Relaxed structures: Ge2BiSb3Te8

Shear strain was applied to Ge2BiSb3Te8 between [100] and [010]. The strain is the decrease of the right angle between them, in hundredths of a radian. Indices refer to the conventional cell of the ordered crystal (Pm). On the hexagonal axes of the simpler crystal in which Sb and Bi aren't told apart, [010] is of the type <11-20> and [100] is of the type <10-10>. Only the atoms relaxed in the strained cells.

Ge2BiSb3Te8 (Pm), relaxed in r2SCAN (VASP):
{"group": "Pm", "cell": {"a": 7.375, "b": 4.299, "c": 14.251, "beta": 100.98}, "sites": [["Bi", "1a", 0.1431, 0, 0.4529], ["Ge", "1a", 0.0016, 0, 0.0078], ["Ge", "1b", 0.5077, 0.5, 0.9891], ["Sb", "1a", 0.8368, 0, 0.5776], ["Sb", "1b", 0.3763, 0.5, 0.5922], ["Sb", "1b", 0.6394, 0.5, 0.4111], ["Te", "1a", 0.2825, 0, 0.8562], ["Te", "1a", 0.4268, 0, 0.3025], ["Te", "1a", 0.5658, 0, 0.7489], ["Te", "1a", 0.7082, 0, 0.0983], ["Te", "1b", 0.062, 0.5, 0.6866], ["Te", "1b", 0.2134, 0.5, 0.102], ["Te", "1b", 0.8003, 0.5, 0.8646], ["Te", "1b", 0.9362, 0.5, 0.3102]]}

Ge2BiSb3Te8 (Pm), +2.25% shear strain between [100] and [010], relaxed in r2SCAN (VASP):
14
Lattice="7.3757 0.0832 -0.0525 0.0483 4.3025 -0.0003 -2.5984 -0.0283 13.9905" pbc="T T T"
Ge 7.355 4.341 0.08
Te 4.922 0.071 1.368
Te 1.313 2.19 1.423
Te 2.394 4.305 4.22
Te 6.139 2.238 4.272
Sb 3.717 2.237 5.719
Bi -0.034 4.287 6.321
Sb 4.693 4.3 7.995
Sb 1.273 2.129 8.24
Te -1.285 2.135 9.539
Te 2.296 4.274 10.478
Te -0.123 0.041 11.963
Te 3.708 2.262 12.104
Ge 1.169 2.188 13.815

Ge2BiSb3Te8 (Pm), +2.25% shear strain between [100] and [010], relaxed in PBEsol (VASP):
14
Lattice="7.3467 0.0826 0.001 0.0481 4.2719 0 -2.4927 -0.0281 13.1426" pbc="T T T"
Ge 0.04 4.245 0.074
Te 4.974 0.104 1.508
Te 1.341 2.179 1.539
Te 6.092 2.193 3.815
Te 2.446 4.248 3.8
Sb 3.652 2.183 5.487
Bi -0.051 4.258 5.684
Sb 4.781 4.261 7.59
Sb 1.293 2.117 7.702
Te -1.255 2.115 9.229
Te 2.389 4.273 9.608
Te 0.002 0.075 11.427
Te 3.754 2.225 11.46
Ge 1.257 2.175 13.082

Ge2BiSb3Te8 (Pm), +4.5% shear strain between [100] and [010], relaxed in r2SCAN (VASP):
14
Lattice="7.3757 0.1664 -0.0525 0.0965 4.3025 -0.0007 -2.5984 -0.0565 13.9905" pbc="T T T"
Ge 7.364 4.358 0.066
Te 1.319 2.132 1.4
Te 4.993 4.383 1.377
Te 2.352 0.086 4.245
Te 6.173 2.333 4.276
Sb 3.767 2.348 5.745
Bi -0.066 0.03 6.32
Sb 4.745 4.39 7.991
Sb 1.304 2.128 8.242
Te -1.247 2.154 9.544
Te 2.355 4.306 10.462
Te -0.117 0.046 11.948
Te 3.737 2.265 12.105
Ge 1.173 2.162 13.814

Ge2BiSb3Te8 (Pm), +4.5% shear strain between [100] and [010], relaxed in PBEsol (VASP):
14
Lattice="7.3467 0.1653 0.001 0.0961 4.2719 0 -2.4927 -0.0561 13.1426" pbc="T T T"
Ge 7.412 4.403 0.089
Te 4.918 0.12 1.504
Te 1.318 2.128 1.53
Te 6.12 2.303 3.811
Te 2.497 4.317 3.823
Sb 3.729 2.273 5.515
Bi -0.053 0.023 5.679
Sb 4.825 4.329 7.583
Sb 1.316 2.138 7.702
Te -1.195 2.114 9.23
Te 2.479 4.31 9.602
Te -0.012 0.05 11.409
Te 3.764 2.212 11.466
Ge 1.256 2.166 13.063

Ge2BiSb3Te8 (Pm), +6.75% shear strain between [100] and [010], relaxed in r2SCAN (VASP) (doubtful):
14
Lattice="7.3757 0.2497 -0.0525 0.1448 4.3025 -0.001 -2.5984 -0.0848 13.9905" pbc="T T T"
Ge 7.344 4.386 0.058
Te 1.319 2.099 1.375
Te 5 4.404 1.394
Te 2.348 0.157 4.274
Te 6.208 2.43 4.273
Sb 3.834 2.457 5.779
Bi -0.038 0.058 6.311
Sb 4.644 0.175 7.985
Sb 1.337 2.125 8.234
Te -1.2 2.169 9.533
Te 2.423 4.308 10.448
Te -0.098 0.054 11.928
Te 3.78 2.265 12.125
Ge 1.17 2.157 13.815

Ge2BiSb3Te8 (Pm), +6.75% shear strain between [100] and [010], relaxed in PBEsol (VASP):
14
Lattice="7.3467 0.2479 0.001 0.1442 4.2719 0 -2.4927 -0.0842 13.1426" pbc="T T T"
Ge 7.432 4.467 0.087
Te 1.306 2.096 1.529
Te 5.019 4.416 1.512
Te 2.379 0.092 3.818
Te 6.125 2.413 3.81
Sb 3.79 2.354 5.545
Bi -0.009 0.057 5.668
Sb 4.867 4.385 7.573
Sb 1.325 2.154 7.692
Te -1.128 2.111 9.251
Te 2.576 4.328 9.574
Te -0.005 0.038 11.408
Te 3.797 2.228 11.48
Ge 1.26 2.171 13.059
